Relaxed structures: Li3BaNb4O12

One point defect at a time was put into Li3BaNb4O12: Li vacancy; O interstitial; C interstitial. The perfect cell has 40 atoms. Its lattice was held, and the atoms relaxed.

A neutral Li vacancy in Li3BaNb4O12 (Im-3), 40-atom cell, relaxed in r2SCAN:
{"group": "P222", "cell": {"a": 7.72, "b": 7.72, "c": 7.72}, "sites": [["Ba", "1d", 0, 0, 0.5], ["Ba", "1e", 0.5, 0.5, 0], ["Li", "1a", 0, 0, 0], ["Li", "1b", 0.5, 0, 0], ["Li", "1c", 0, 0.5, 0], ["Li", "1f", 0.5, 0, 0.5], ["Li", "1h", 0.5, 0.5, 0.5], ["Nb", "4u", 0.2407, 0.2641, 0.7434], ["Nb", "4u", 0.2583, 0.2387, 0.245], ["O", "4u", 0.0004, 0.1956, 0.2054], ["O", "4u", 0.2045, 0.4986, 0.1927], ["O", "4u", 0.208, 0.286, 0.5], ["O", "4u", 0.2978, 0.0007, 0.699], ["O", "4u", 0.3036, 0.2033, 0.9994], ["O", "4u", 0.4998, 0.3059, 0.7072]]}

A neutral Li vacancy in Li3BaNb4O12 (Im-3), 40-atom cell, relaxed in PBEsol:
{"group": "P222", "cell": {"a": 7.692, "b": 7.692, "c": 7.692}, "sites": [["Ba", "1d", 0, 0, 0.5], ["Ba", "1e", 0.5, 0.5, 0], ["Li", "1a", 0, 0, 0], ["Li", "1b", 0.5, 0, 0], ["Li", "1c", 0, 0.5, 0], ["Li", "1f", 0.5, 0, 0.5], ["Li", "1h", 0.5, 0.5, 0.5], ["Nb", "4u", 0.2444, 0.2605, 0.7447], ["Nb", "4u", 0.2548, 0.2422, 0.246], ["O", "4u", 0.0003, 0.1952, 0.2053], ["O", "4u", 0.2051, 0.4986, 0.1928], ["O", "4u", 0.2074, 0.2853, 0.4994], ["O", "4u", 0.2971, 0.0009, 0.6994], ["O", "4u", 0.3046, 0.2039, 0.9988], ["O", "4u", 0.4999, 0.3066, 0.7069]]}

A neutral O interstitial in Li3BaNb4O12 (Im-3), 40-atom cell, relaxed in r2SCAN:
41
Lattice="7.7205 0 0 0 0 -7.7205 0 7.7205 0" pbc="T T T"
O 7.66 2.215 -6.143
O 2.217 3.826 -6.121
O 5.38 3.806 -6.098
O 7.71 5.444 -6.102
O 3.865 5.921 -5.973
Nb 5.81 2.015 -5.876
Nb 2 1.994 -5.815
Nb 5.882 5.83 -5.788
O 1.334 0.036 -5.482
Nb 1.97 5.981 -5.496
O 3.806 1.588 -5.352
O 6.08 7.682 -5.376
Li 4.233 0.266 -3.86
Li 7.62 0.468 -3.86
O 1.534 2.249 -3.86
O 6.09 2.253 -3.86
Li 7.71 3.622 -3.86
Ba 3.852 3.878 -3.86
O 1.238 5.053 -3.86
O 5.93 5.372 -3.86
O 2.963 6.585 -3.86
O 3.806 1.588 -2.369
O 6.08 7.682 -2.344
O 1.334 0.036 -2.239
Nb 1.97 5.981 -2.224
Nb 2 1.994 -1.906
Nb 5.882 5.83 -1.932
Nb 5.81 2.015 -1.845
O 3.865 5.921 -1.747
O 7.66 2.215 -1.577
O 2.217 3.826 -1.599
O 5.38 3.806 -1.622
O 7.71 5.444 -1.618
O 5.42 1.441 0
O 2.219 1.515 0
Li 0.743 4.471 0
Li 3.477 4.602 0
O 2.026 6.082 0
O 5.682 6.179 0
Li 3.809 7.076 0
Ba 0.036 7.707 0

A neutral O interstitial in Li3BaNb4O12 (Im-3), 40-atom cell, relaxed in PBEsol:
41
Lattice="7.6918 0 0 0 0 -7.6918 0 7.6918 0" pbc="T T T"
O 7.637 2.207 -6.13
O 2.212 3.823 -6.093
O 5.362 3.798 -6.076
O 7.689 5.424 -6.083
Nb 5.783 1.995 -5.85
O 3.856 5.904 -5.943
Nb 1.983 1.983 -5.792
Nb 5.853 5.801 -5.77
O 1.328 0.041 -5.464
Nb 1.954 5.946 -5.48
O 6.064 7.66 -5.354
O 3.798 1.586 -5.327
Li 4.219 0.249 -3.846
Li 7.592 0.447 -3.846
O 1.532 2.245 -3.846
O 6.069 2.252 -3.846
Li 7.659 3.611 -3.846
Ba 3.839 3.86 -3.846
O 1.219 5.022 -3.846
O 5.909 5.352 -3.846
O 2.942 6.547 -3.846
O 3.798 1.586 -2.364
O 6.064 7.66 -2.338
O 1.328 0.041 -2.228
Nb 1.954 5.946 -2.212
Nb 1.983 1.983 -1.9
Nb 5.853 5.801 -1.922
Nb 5.783 1.995 -1.842
O 3.856 5.904 -1.749
O 7.637 2.207 -1.561
O 2.212 3.823 -1.599
O 5.362 3.798 -1.616
O 7.689 5.424 -1.609
O 5.393 1.423 0
O 2.222 1.506 0
Li 0.736 4.436 0
Li 3.482 4.59 0
O 2.025 6.067 0
O 5.665 6.174 0
Li 3.792 7.103 0
Ba 0.04 7.676 0

A neutral C interstitial in Li3BaNb4O12 (Im-3), 40-atom cell, relaxed in r2SCAN:
41
Lattice="7.7205 0 0 0 0 -7.7205 0 7.7205 0" pbc="T T T"
Li 3.763 0.135 -7.663
O 5.4 1.478 -7.674
O 2.315 1.643 -7.713
O 5.481 6.176 -7.65
Ba 0.046 7.698 -7.665
O 2.447 6.294 -7.628
O 0.017 2.28 -6.211
O 2.442 3.937 -6.198
O 5.46 3.857 -6.059
O 0.057 5.458 -6.117
Nb 2.048 1.89 -5.82
Nb 5.715 5.752 -5.825
Nb 5.924 1.91 -5.651
Nb 1.915 5.722 -5.682
O 1.699 0.033 -5.557
O 3.916 1.64 -5.381
O 6.219 7.71 -5.421
O 3.953 6.145 -5.231
O 1.64 2.636 -3.986
Li 0.114 4.008 -3.927
O 1.66 5.404 -3.852
O 6.171 2.306 -3.813
Ba 3.912 3.849 -3.804
O 6.286 5.405 -3.781
Li 7.13 7.284 -3.83
Li 3.845 7.524 -3.597
O 0.853 0.475 -3.195
O 3.86 1.521 -2.387
O 4.006 6.018 -2.271
C 1.524 7.57 -2.297
O 6.171 7.66 -2.167
Nb 1.723 1.984 -2.092
Nb 5.91 5.622 -1.864
Nb 5.662 1.791 -1.826
Nb 2.108 5.762 -1.699
O 2.369 3.772 -1.577
O 5.384 3.771 -1.518
O 7.682 2.271 -1.427
O 0.033 5.324 -1.358
Li 3.639 3.481 -0.054
Li 0.071 3.752 -0.006

A neutral C interstitial in Li3BaNb4O12 (Im-3), 40-atom cell, relaxed in PBEsol:
41
Lattice="7.6918 0 0 0 0 -7.6918 0 7.6918 0" pbc="T T T"
Li 3.744 0.15 -7.662
O 2.29 1.621 -7.688
Li 3.752 3.5 -7.681
Li 0.034 3.75 -7.664
O 5.381 1.476 -7.647
O 5.459 6.138 -7.638
O 2.416 6.267 -7.599
Ba 0.038 7.676 -7.628
O 0.015 2.267 -6.179
O 2.424 3.916 -6.158
O 5.409 3.825 -6.065
O 0.049 5.43 -6.096
Nb 2.003 1.927 -5.804
Nb 5.729 5.726 -5.787
Nb 5.848 1.9 -5.676
Nb 1.926 5.738 -5.63
O 1.667 0.028 -5.523
O 6.18 7.667 -5.413
O 3.885 1.612 -5.345
O 3.922 6.109 -5.226
O 1.635 2.625 -3.951
Li 0.086 3.957 -3.909
O 6.129 2.287 -3.799
Ba 3.906 3.833 -3.801
O 1.65 5.387 -3.8
O 6.24 5.374 -3.785
Li 7.116 7.241 -3.841
Li 3.909 7.556 -3.696
O 0.867 0.451 -3.164
O 3.829 1.513 -2.378
O 3.956 6.014 -2.28
C 1.512 7.547 -2.251
O 6.153 7.624 -2.171
Nb 1.756 1.972 -2.064
Nb 5.668 1.813 -1.857
Nb 5.88 5.632 -1.843
Nb 2.11 5.683 -1.674
O 2.403 3.751 -1.53
O 5.362 3.764 -1.519
O 7.655 2.263 -1.431
O 0.05 5.312 -1.373
